Crystal record: Hf2WS2Se4 (P3m1)

Hf2WS2Se4 was derived from Nb2WS2Se4 (P3m1) by replacing Nb by Hf.

Method
We optimised the atoms and lattice with plane-wave r2SCAN+D3(BJ) in VASP, keeping the symmetry. For comparison we relaxed it with rev-vdW-DF2 (VASP).

Computing times, on virtual CPUs of a shared Intel Xeon server
Method | k-points | One run
r2SCAN+D3(BJ) (VASP) | 11×11×2 | not given
r2SCAN+D3(BJ) (GPAW) | 11×11×2 | 2.8 min on 8 CPUs
rev-vdW-DF2 (VASP) | 11×11×2 | not given
MS2 (GPAW) | 11×11×2 | 4.4 min on 6 CPUs
HSE06+D3(BJ) (VASP) | 10×10×2 | not given
One run is the wall time to compute the 9-atom cell from scratch, at fixed geometry with those k-points, plus any analysis of its bands, orbitals and charges, which differs between methods. HSE06+D3(BJ) (VASP) takes its exact exchange from every second k-point along each axis.

A machine-learned potential finds that this structure, once disturbed, distorts and gains at least 11 meV per atom. The formation energy's elemental references include the S8 molecule.

Structure
The crystal is trigonal (P3m1). Its primitive cell in POSCAR format:
Hf2WS2Se4
1.0
3.4776 0 0
-1.7388 3.0117 0
0 0 19.7711
S Se Hf W
2 4 2 1
Direct
0.3333 0.6667 0.5776
0.3333 0.6667 0.7263
0 0 0.2469
0 0 0.4193
0.3333 0.6667 0.0836
0.3333 0.6667 0.9111
0 0 0.9974
0.3333 0.6667 0.333
0 0 0.652

Hf has 6 Se at 2.63 Å; W has 6 S at 2.49 Å.

Properties
Formation energy (eV/atom): r2SCAN+D3(BJ) gives −1.090, rev-vdW-DF2 gives −0.970
Volume per atom (Å³): r2SCAN+D3(BJ) gives 23.01, rev-vdW-DF2 gives 22.89

It has no band gap in r2SCAN+D3(BJ).